Orthorhombic SiGeC14 from first principles

SiGeC14 was modelled from SiC7 (Amm2; itself made from C by substitution) by replacing 50% of the Si by Ge in an ordered pattern.

Structure relaxed by PBE in the program Quantum ESPRESSO. Also run on that structure: the hybrid PBE0@PBE (GPAW). Relaxed separately: the machine-learned potential PET-OMat-S.

Computing times, on virtual CPUs of a shared server
Method | k-points | One run
PBE (Quantum ESPRESSO) | 6×6×6 | not given
GLLB-SC (GPAW) | 6×6×6 | 7.2 min on 2 CPUs
PBE0@PBE (GPAW) | 4×4×4 | 8.6 min on 2 CPUs
PET-OMat-S | n/a | under 1 s on 1 CPU
One run is the wall time to compute the 16-atom cell from scratch, at fixed geometry with those k-points, plus any analysis of its bands, orbitals and charges, which differs between methods.

The formation energy's elemental references include diamond-cubic C.

The crystal is orthorhombic, Imm2 (No. 44), with a = 5.374 Å, b = 5.455 Å, c = 7.763 Å. Its sites are C 4d (0, 0.275, 0.739), 4d (0, 0.231, 0.242), 2a (0, 0, 0.371), 2b (1/2, 0, 0.369), 4c (0.255, 0, 0.025), 8e (0.251, 0.239, 0.126), 4c (0.249, 0, 0.496); Ge 2a (0, 0, 0.873); Si 2b (0, 1/2, 0.376). Si has 4 C at 1.75 to 1.80 Å; Ge has 4 C at 1.81 to 1.82 Å.

At 0 K, PET-OMat-S finds no imaginary vibration at the zone centre. In PBE it is unstable against its elements.

Property | Method and value
Band gap (eV) | PBE gives 1.56, PBE0@PBE gives 3.17
Formation energy (eV/atom) | PBE gives 0.553, PET-OMat-S gives 0.543
Volume per atom (Å³) | PBE gives 7.11, PET-OMat-S gives 7.11
Bulk modulus (GPa) | PET-OMat-S gives 308
Harmonic-mean electron mass (m_e) | PBE gives 0.635
Harmonic-mean hole mass (m_e) | PBE gives 0.53

In PBE the gap is direct in this ordered cell; the valence edge is mainly C p; the conduction edge is mainly C s and C p. The tight-binding model GFN1-xTB disagrees on the harmonic-mean hole mass, giving 0.81 m_e.